Relaxed structures: CuAl2S4

In a sheet of CuAl2S4, one Al atom in 8 (4-fold site) was replaced by Zn, Ge or Sn. All runs used one cell of 28 atoms, in which the atoms and the in-plane lattice relaxed.

Zn substituting for Al (4-fold site) in a sheet of CuAl2S4, 1 in 8, relaxed in PBEsol (GPAW):
28
Lattice="3.5333 6.1198 0 -7.0665 0 0 0 0 22.0157" pbc="T T F"
S -3.533 2.04 6.497
S 0 2.048 6.455
S -1.759 5.096 6.455
S 1.759 5.096 6.455
Al -1.732 3.08 7.44
Al 1.732 3.08 7.44
Al 0 6.08 7.44
Zn 0 0 7.507
S -3.533 0.001 9.684
S -5.299 3.059 9.684
S -1.768 3.059 9.684
S 0 0 9.758
Al -3.533 2.04 11.091
Al 0 2.015 11.093
Al -1.788 5.112 11.093
Al 1.788 5.112 11.093
S -5.286 1.028 12.308
S -1.781 1.028 12.308
S -3.533 4.063 12.308
S 0 4.08 12.267
Cu 0 4.08 14.637
Cu -5.286 1.028 14.675
Cu -1.781 1.028 14.675
Cu -3.533 4.064 14.675
S 0 2.044 15.527
S -1.763 5.098 15.527
S 1.763 5.098 15.527
S -3.533 2.04 15.584

Ge substituting for Al (4-fold site) in a sheet of CuAl2S4, 1 in 8, relaxed in PBEsol (GPAW):
28
Lattice="3.5425 6.0681 0 -7.0851 0 0 0 0 22.0157" pbc="T T F"
S -0.015 2.909 6.065
S -3.558 2.415 6.494
S -1.906 5.579 6.559
S 1.875 5.579 6.559
Al -1.744 3.473 7.402
Al 1.714 3.473 7.402
Al -3.558 0.351 7.476
Ge -0.015 0.835 7.754
S -5.379 2.857 9.612
S -1.737 2.857 9.612
S -0.015 5.927 9.681
S -3.558 5.727 9.854
Al -3.558 1.838 11.062
Al -0.015 1.757 11.108
Al -1.795 4.849 11.155
Al 1.764 4.849 11.155
S -5.299 0.846 12.322
S -1.817 0.846 12.322
S -0.015 3.831 12.29
S -3.558 3.798 12.352
Cu -5.315 0.828 14.691
Cu -1.801 0.828 14.691
Cu -3.558 3.767 14.717
Cu -0.015 3.834 14.671
S -1.795 4.847 15.532
S 1.764 4.847 15.532
S -0.015 1.809 15.565
S -3.558 1.771 15.658

Sn substituting for Al (4-fold site) in a sheet of CuAl2S4, 1 in 8, relaxed in PBEsol (GPAW):
28
Lattice="3.5802 6.2011 0 -7.0665 -0.0542 0 0 0 22.0157" pbc="T T F"
S -0.151 2.434 6.141
S 1.393 5.108 6.141
S -3.646 2.101 6.464
S -2.14 5.365 6.617
Al 1.597 3.207 7.343
Al -3.759 0 7.41
Al -1.883 3.248 7.41
Sn -0.752 0.429 7.682
S -5.233 3.017 9.603
S -1.645 3.014 9.657
S 0.143 6.112 9.657
S -3.265 6.015 9.936
Al -3.404 1.961 11.043
Al 0.142 1.939 11.146
Al 1.968 5.102 11.146
Al -1.572 5.037 11.219
S -5.114 0.949 12.337
S -1.68 0.965 12.319
S -3.383 3.948 12.337
S 0.2 4.014 12.301
Cu -5.165 0.979 14.723
Cu -1.706 0.98 14.704
Cu -3.435 3.977 14.723
Cu 0.155 4.04 14.709
S -1.651 5.083 15.445
S 0.085 1.989 15.541
S 1.896 5.126 15.541
S -3.425 1.973 15.66
